Relaxed structures: Mg3BN3

One point defect at a time was put into Mg3BN3: B-on-N antisite; Mg vacancy; B interstitial. The perfect cell has 28 atoms. Its lattice was held, and the atoms relaxed.

Mg3BN3 (P63/m), relaxed in HSE06 (VASP):
{"group": "P6_3/m", "cell": {"a": 6.019, "c": 4.471}, "sites": [["B", "2d", "1/3", "2/3", 0.75], ["Mg", "6h", 0.0781, 0.3536, 0.25], ["N", "6h", 0.0981, 0.4068, 0.75]]}

Mg3BN3 (P63/m), relaxed in rMS-RPBEl (VASP):
{"group": "P6_3/m", "cell": {"a": 6.092, "c": 4.524}, "sites": [["B", "2d", "1/3", "2/3", 0.75], ["Mg", "6h", 0.0788, 0.3543, 0.25], ["N", "6h", 0.0988, 0.4069, 0.75]]}

A neutral B-on-N antisite in Mg3BN3 (P63/m), 28-atom cell, spin-polarized, relaxed in HSE06 (VASP):
28
Lattice="6.0189 0 0 -3.0094 5.2125 0 0 0 8.9419" pbc="T T T"
Mg 1.989 0.467 1.118
Mg 4.836 1.294 1.118
N 0.723 2.09 1.118
Mg 2.379 3.344 1.118
B 0.129 3.444 1.118
B -1.515 3.551 1.118
N 0.91 4.697 1.118
N 4.492 1.619 3.346
N 2.151 0.521 3.373
B 2.999 1.752 3.369
Mg 0.583 1.854 3.366
N 2.348 3.089 3.423
Mg 1.096 4.802 3.368
Mg -1.755 3.813 3.457
Mg 1.887 0.436 5.589
Mg 4.698 1.441 5.589
N 0.594 2.126 5.589
Mg 2.373 3.364 5.589
B -0.021 3.485 5.589
N -1.512 3.625 5.589
N 0.835 4.71 5.589
Mg -1.755 3.813 7.721
N 2.151 0.521 7.804
N 4.492 1.619 7.832
B 2.999 1.752 7.808
Mg 0.583 1.854 7.811
N 2.348 3.089 7.754
Mg 1.096 4.802 7.809

A neutral B-on-N antisite in Mg3BN3 (P63/m), 28-atom cell, spin-polarized, relaxed in PBEsol (VASP):
28
Lattice="6.0407 0 0 -3.0204 5.2314 0 0 0 8.9277" pbc="T T T"
Mg 1.998 0.469 1.116
Mg 4.851 1.296 1.116
N 0.729 2.094 1.116
Mg 2.398 3.35 1.116
B 0.131 3.455 1.116
B -1.511 3.557 1.116
N 0.92 4.713 1.116
N 4.507 1.624 3.338
N 2.157 0.524 3.369
B 3.008 1.759 3.362
Mg 0.577 1.864 3.356
N 2.356 3.102 3.413
Mg -1.758 3.833 3.444
Mg 1.098 4.812 3.359
Mg 1.891 0.444 5.58
Mg 4.709 1.444 5.58
N 0.595 2.135 5.58
Mg 2.388 3.377 5.58
B -0.023 3.499 5.58
N -1.519 3.639 5.58
N 0.838 4.729 5.58
N 2.356 3.102 7.746
Mg -1.758 3.833 7.716
N 2.157 0.524 7.79
N 4.507 1.624 7.822
B 3.008 1.759 7.798
Mg 0.577 1.864 7.803
Mg 1.098 4.812 7.801

A neutral B-on-N antisite in Mg3BN3 (P63/m), 28-atom cell, spin-polarized, relaxed in r2SCAN (VASP):
28
Lattice="6.0283 0 0 -3.0141 5.2206 0 0 0 8.9296" pbc="T T T"
Mg 1.991 0.463 1.116
Mg 4.843 1.304 1.116
N 0.726 2.091 1.116
Mg 2.38 3.351 1.116
B 0.125 3.45 1.116
B -1.517 3.56 1.116
N 0.915 4.709 1.116
N 4.502 1.62 3.342
N 2.153 0.518 3.37
B 3.003 1.754 3.365
Mg 0.587 1.857 3.36
N 2.35 3.097 3.416
Mg -1.759 3.815 3.448
Mg 1.096 4.812 3.362
Mg 1.892 0.432 5.581
Mg 4.708 1.446 5.581
N 0.598 2.126 5.581
Mg 2.374 3.37 5.581
B -0.021 3.49 5.581
N -1.517 3.629 5.581
N 0.838 4.721 5.581
N 2.35 3.097 7.746
Mg -1.759 3.815 7.714
N 2.153 0.518 7.792
N 4.502 1.62 7.82
B 3.003 1.754 7.797
Mg 0.587 1.857 7.802
Mg 1.096 4.812 7.8

A neutral B-on-N antisite in Mg3BN3 (P63/m), 28-atom cell, spin-polarized, relaxed in rMS-RPBEl (VASP):
28
Lattice="6.0917 0 0 -3.0459 5.2756 0 0 0 9.0483" pbc="T T T"
Mg 2.014 0.476 1.131
Mg 4.889 1.311 1.131
N 0.732 2.114 1.131
Mg 2.415 3.38 1.131
B 0.131 3.484 1.131
B -1.524 3.594 1.131
N 0.927 4.75 1.131
N 2.176 0.531 3.416
N 4.543 1.635 3.385
B 3.034 1.773 3.41
Mg 0.587 1.881 3.405
Mg 1.105 4.855 3.408
N 2.379 3.126 3.464
Mg -1.773 3.86 3.493
Mg 1.912 0.445 5.655
Mg 4.749 1.46 5.655
N 0.596 2.153 5.655
Mg 2.403 3.402 5.655
B -0.023 3.528 5.655
N -1.529 3.672 5.655
N 0.846 4.764 5.655
N 2.379 3.126 7.846
Mg -1.773 3.86 7.817
N 2.176 0.531 7.895
N 4.543 1.635 7.925
B 3.034 1.773 7.9
Mg 0.587 1.881 7.905
Mg 1.105 4.855 7.903

A neutral Mg vacancy in Mg3BN3 (P63/m), 28-atom cell, relaxed in HSE06 (VASP):
27
Lattice="6.0189 0 0 -3.0094 5.2125 0 0 0 8.9419" pbc="T T T"
Mg 4.527 1.417 1.118
N 0.161 2.438 1.118
Mg 2.451 3.367 1.118
N -1.264 3.501 1.118
B 0.107 3.887 1.118
N 1.1 4.806 1.118
N 2.369 3.047 3.22
B 2.994 1.674 3.335
Mg 0.58 1.781 3.289
N 2.158 0.473 3.439
N 4.49 1.597 3.36
Mg -1.689 3.769 3.374
Mg 1.133 4.794 3.379
Mg 1.894 0.381 5.589
Mg 4.73 1.411 5.589
N 0.643 2.104 5.589
Mg 2.418 3.31 5.589
B 0.009 3.442 5.589
N -1.498 3.572 5.589
N 0.891 4.656 5.589
N 2.158 0.473 7.739
N 4.49 1.597 7.818
B 2.994 1.674 7.843
Mg -1.689 3.769 7.803
Mg 1.133 4.794 7.798
Mg 0.58 1.781 7.888
N 2.369 3.047 7.957

A neutral Mg vacancy in Mg3BN3 (P63/m), 28-atom cell, relaxed in PBEsol (VASP):
27
Lattice="6.0407 0 0 -3.0204 5.2314 0 0 0 8.9277" pbc="T T T"
Mg 4.549 1.423 1.116
N 0.198 2.421 1.116
Mg 2.453 3.369 1.116
N -1.291 3.529 1.116
B 0.102 3.883 1.116
N 1.095 4.821 1.116
N 2.378 3.061 3.225
B 3.007 1.684 3.329
Mg 0.579 1.787 3.282
N 2.168 0.476 3.429
N 4.508 1.606 3.352
Mg -1.691 3.79 3.362
Mg 1.137 4.807 3.366
Mg 1.896 0.388 5.58
Mg 4.742 1.414 5.58
N 0.645 2.111 5.58
Mg 2.431 3.323 5.58
B 0.007 3.457 5.58
N -1.504 3.587 5.58
N 0.891 4.676 5.58
N 2.168 0.476 7.73
N 4.508 1.606 7.808
B 3.007 1.684 7.831
Mg -1.691 3.79 7.797
Mg 1.137 4.807 7.794
Mg 0.579 1.787 7.878
N 2.378 3.061 7.934

A neutral Mg vacancy in Mg3BN3 (P63/m), 28-atom cell, relaxed in r2SCAN (VASP):
27
Lattice="6.0283 0 0 -3.0141 5.2206 0 0 0 8.9296" pbc="T T T"
Mg 4.551 1.417 1.116
N 0.205 2.414 1.116
Mg 2.44 3.361 1.116
N -1.284 3.523 1.116
B 0.102 3.875 1.116
N 1.088 4.811 1.116
N 2.371 3.058 3.224
B 3 1.679 3.328
Mg 0.585 1.783 3.288
N 2.161 0.473 3.433
N 4.501 1.602 3.352
Mg -1.694 3.777 3.367
Mg 1.131 4.806 3.367
Mg 1.897 0.379 5.581
Mg 4.737 1.418 5.581
N 0.644 2.105 5.581
Mg 2.418 3.319 5.581
B 0.008 3.45 5.581
N -1.505 3.579 5.581
N 0.891 4.669 5.581
N 2.161 0.473 7.729
N 4.501 1.602 7.81
B 3 1.679 7.834
Mg -1.694 3.777 7.795
Mg 1.131 4.806 7.795
Mg 0.585 1.783 7.874
N 2.371 3.058 7.938

A neutral Mg vacancy in Mg3BN3 (P63/m), 28-atom cell, relaxed in rMS-RPBEl (VASP):
27
Lattice="6.0917 0 0 -3.0459 5.2756 0 0 0 9.0483" pbc="T T T"
Mg 4.59 1.43 1.131
N 0.202 2.436 1.131
Mg 2.47 3.398 1.131
N -1.297 3.568 1.131
B 0.104 3.907 1.131
N 1.096 4.855 1.131
Mg 0.588 1.807 3.334
N 2.402 3.086 3.262
N 4.544 1.616 3.397
B 3.033 1.698 3.377
Mg -1.705 3.819 3.414
Mg 1.141 4.851 3.416
N 2.185 0.486 3.483
Mg 1.919 0.39 5.655
Mg 4.782 1.43 5.655
N 0.646 2.132 5.655
Mg 2.448 3.349 5.655
B 0.008 3.486 5.655
N -1.514 3.62 5.655
N 0.901 4.711 5.655
N 2.185 0.486 7.827
N 4.544 1.616 7.913
B 3.033 1.698 7.933
Mg -1.705 3.819 7.897
Mg 1.141 4.851 7.895
Mg 0.588 1.807 7.977
N 2.402 3.086 8.048

A neutral B interstitial in Mg3BN3 (P63/m), 28-atom cell, spin-polarized, relaxed in HSE06 (VASP):
29
Lattice="6.0189 0 0 -3.0094 5.2125 0 0 0 8.9419" pbc="T T T"
Mg 1.914 0.326 1.041
Mg 4.606 1.416 0.961
N 0.591 2.031 1.03
Mg 2.401 3.326 1.063
B -0.034 3.392 1.107
N -1.521 3.547 1.112
N 0.837 4.613 1.079
Mg 0.246 1.284 2.923
N 4.319 1.481 3.215
N 2.012 0.416 3.303
B 2.869 1.608 3.346
Mg 0.912 4.727 3.292
Mg -1.567 3.569 3.437
N 2.31 2.977 3.597
B 0.914 2.772 4.208
B 0.078 3.653 5.386
Mg 1.948 0.447 5.583
Mg 4.782 1.519 5.578
N 0.779 2.158 5.597
N -1.434 3.656 5.624
Mg 2.541 3.539 5.71
N 0.941 4.866 5.687
N 2.184 0.534 7.846
N 4.531 1.629 7.797
B 3.04 1.755 7.81
Mg 0.633 1.863 7.794
N 2.415 3.113 7.828
Mg -1.652 3.781 7.796
Mg 1.126 4.821 7.786

A neutral B interstitial in Mg3BN3 (P63/m), 28-atom cell, spin-polarized, relaxed in PBEsol (VASP):
29
Lattice="6.0407 0 0 -3.0204 5.2314 0 0 0 8.9277" pbc="T T T"
Mg 1.925 0.347 1.039
Mg 4.608 1.426 0.968
N 0.583 2.038 1.034
Mg 2.414 3.326 1.072
B -0.034 3.406 1.111
N -1.526 3.571 1.115
N 0.845 4.631 1.079
Mg 0.254 1.278 2.937
N 4.351 1.498 3.24
N 2.032 0.419 3.309
B 2.89 1.619 3.336
Mg 0.928 4.753 3.268
Mg -1.569 3.598 3.411
N 2.31 2.99 3.581
B 0.944 2.803 4.206
B 0.061 3.662 5.385
Mg 1.953 0.446 5.574
Mg 4.783 1.512 5.556
N 0.775 2.155 5.558
N -1.44 3.661 5.609
Mg 2.562 3.561 5.706
N 0.934 4.866 5.675
N 2.186 0.53 7.82
N 4.546 1.63 7.773
B 3.048 1.757 7.796
Mg 0.623 1.865 7.783
N 2.418 3.12 7.807
Mg -1.656 3.795 7.798
Mg 1.13 4.827 7.788

A neutral B interstitial in Mg3BN3 (P63/m), 28-atom cell, spin-polarized, relaxed in r2SCAN (VASP):
29
Lattice="6.0283 0 0 -3.0141 5.2206 0 0 0 8.9296" pbc="T T T"
Mg 1.919 0.325 1.039
Mg 4.615 1.422 0.963
N 0.593 2.031 1.03
Mg 2.401 3.33 1.064
B -0.033 3.398 1.106
N -1.527 3.554 1.113
N 0.841 4.625 1.079
Mg 0.255 1.283 2.923
N 4.335 1.487 3.218
N 2.023 0.414 3.298
B 2.879 1.611 3.339
Mg 0.921 4.739 3.289
Mg -1.575 3.579 3.427
N 2.312 2.988 3.583
B 0.91 2.78 4.203
B 0.072 3.664 5.372
Mg 1.951 0.443 5.578
Mg 4.792 1.523 5.57
N 0.782 2.148 5.593
N -1.443 3.661 5.613
Mg 2.537 3.541 5.703
N 0.941 4.876 5.678
N 2.185 0.529 7.833
N 4.54 1.631 7.785
B 3.044 1.757 7.801
Mg 0.635 1.864 7.781
N 2.415 3.12 7.817
Mg -1.659 3.784 7.789
Mg 1.126 4.831 7.779

A neutral B interstitial in Mg3BN3 (P63/m), 28-atom cell, spin-polarized, relaxed in rMS-RPBEl (VASP):
29
Lattice="6.0917 0 0 -3.0459 5.2756 0 0 0 9.0483" pbc="T T T"
Mg 4.654 1.436 0.969
N 0.593 2.055 1.043
Mg 1.943 0.335 1.054
B -0.034 3.432 1.118
Mg 2.434 3.361 1.069
N -1.536 3.594 1.123
N 0.85 4.663 1.09
Mg 0.249 1.299 2.961
N 2.039 0.417 3.343
N 4.367 1.504 3.252
Mg 0.928 4.783 3.321
B 2.9 1.624 3.386
Mg -1.584 3.614 3.473
N 2.331 3.004 3.655
B 0.921 2.806 4.271
B 0.074 3.707 5.455
Mg 1.972 0.458 5.644
Mg 4.837 1.538 5.643
N 0.784 2.18 5.669
N -1.446 3.704 5.689
Mg 2.576 3.583 5.78
N 0.951 4.922 5.756
N 2.211 0.543 7.938
N 4.585 1.646 7.885
B 3.079 1.777 7.903
Mg 0.64 1.887 7.89
N 2.449 3.151 7.917
Mg -1.666 3.827 7.892
Mg 1.137 4.876 7.881
